Crystal record: Na3In3Se4S2 (C2/m)

This crystal was modelled from NaInSe2 (P-3m1) by replacing 33.3% of the Se by S in an ordered pattern.

Structure relaxed by r2SCAN in our DFT code. Also run on that structure: the hybrid HSE06 (VASP). Relaxed separately: PBEsol (our DFT code).

Computing times, on virtual CPUs of a shared Intel Xeon server
Method | k-points | One run
r2SCAN (our DFT code) | 5×5×4 | 2.8 min on 2 CPUs
PBEsol (our DFT code) | 5×5×4 | 3.4 min on 1 CPU
HSE06 (VASP) | 3×3×2 | not given
DD-r2SCANH (our DFT code) | 3×3×2 | 4.5 min on 2 CPUs
One run is the wall time to compute the 12-atom cell from scratch, at fixed geometry with those k-points, plus any analysis of its bands, orbitals and charges, which differs between methods. One run of DD-r2SCANH (our DFT code) leaves out the run for its permittivity.

The formation energy's elemental references include the S8 molecule.

data_Na3In3Se4S2
_symmetry_space_group_name_H-M 'C2/m'
_symmetry_Int_Tables_number 12
_cell_length_a 6.786
_cell_length_b 11.774
_cell_length_c 6.963
_cell_angle_alpha 90
_cell_angle_beta 90.17
_cell_angle_gamma 90
loop_
_atom_site_label
_atom_site_fract_x
_atom_site_fract_y
_atom_site_fract_z
Na1 0 0.3431 0
Na2 0 0 0
S1 0.6667 0 0.2878
Se1 0.1658 0.1673 0.2764
In1 0 0.3397 0.5
In2 0 0 0.5

Na has 2 S at 2.95 to 3.03 and 4 Se at 2.97 to 3.04 Å; In has 2 S at 2.65 to 2.70 and 4 Se at 2.75 to 2.80 Å.

At 0 K, r2SCAN finds no imaginary vibration at the zone centre. Its r2SCAN energy of mixing from NaInSe2 and NaInS2 in the P-3m1 structure is +6 meV/atom.

Property | r2SCAN | HSE06 | PBEsol
Band gap (eV) | 1.91 | 2.23 | 1.29
Formation energy (eV/atom) | −1.031 | n/a | −0.828
Volume per atom (Å³) | 23.18 | n/a | 22.88
Mean static permittivity | 14.6 | n/a | 15.8
Bulk modulus (GPa) | n/a | n/a | 44
Harmonic-mean electron mass (m_e) | 0.166 | n/a | 0.134

In r2SCAN the gap is indirect; the valence edge is mainly Se p and S p.